Trigonal Li2BaMgP2O8 from first principles

This crystal was built from Na2BaMgP2O8 (P-3m1) by replacing Na by Li.

How was it computed?
The geometry is from PBEsol (VASP, 520 eV cutoff) under symmetry constraints. Single-point runs followed with the hybrid HSE06@PBE (GPAW). Values from the machine-learned potential SevenNet-0+D3(BJ) follow a separate relaxation.

Computing times, on virtual CPUs of a shared Intel Xeon server
Method | k-points | One run
PBEsol (VASP) | 6×6×4 | not given
TPSS (VASP) | 6×6×4 | not given
HSE06@PBE (GPAW) | 3×3×2 | 84 s on 4 CPUs
SevenNet-0+D3(BJ) | n/a | under 1 s on 1 CPU
One run is the wall time to compute the 14-atom cell from scratch, at fixed geometry with those k-points, plus any analysis of its bands, orbitals and charges, which differs between methods.

A machine-learned potential finds that this structure, once disturbed, distorts and gains at least 84 meV per atom. The formation energy's elemental references include orthorhombic P.

Where are the atoms?
Trigonal, P-3m1 (No. 164), with a = 5.301 Å, c = 6.793 Å
O 2d (2/3, 1/3, 0.492), 6i (0.3507, 0.1753, 0.186)
Li 2d (1/3, 2/3, 0.228)
Mg 1a (0, 0, 0)
P 2d (2/3, 1/3, 0.264)
Ba 1b (0, 0, 1/2)

What does the calculation predict?
Property | Method and value
Band gap (eV) | PBEsol gives 4.97, HSE06@PBE gives 6.77
Formation energy (eV/atom) | PBEsol gives −2.657, SevenNet-0+D3(BJ) gives −2.657
Volume per atom (Å³) | PBEsol gives 11.81, SevenNet-0+D3(BJ) gives 11.99
Harmonic-mean electron mass (m_e) | PBEsol gives 0.539
Mean electronic permittivity | PBEsol gives 2.90
Highest TO phonon at Γ (cm⁻¹) | PBEsol gives 1064, SevenNet-0+D3(BJ) gives 1070

In PBEsol the gap is direct; the valence edge is mainly O p.

What is known of its stability?
At 0 K, PBEsol finds it unstable, with imaginary vibration at the zone centre (down to 181i cm⁻¹).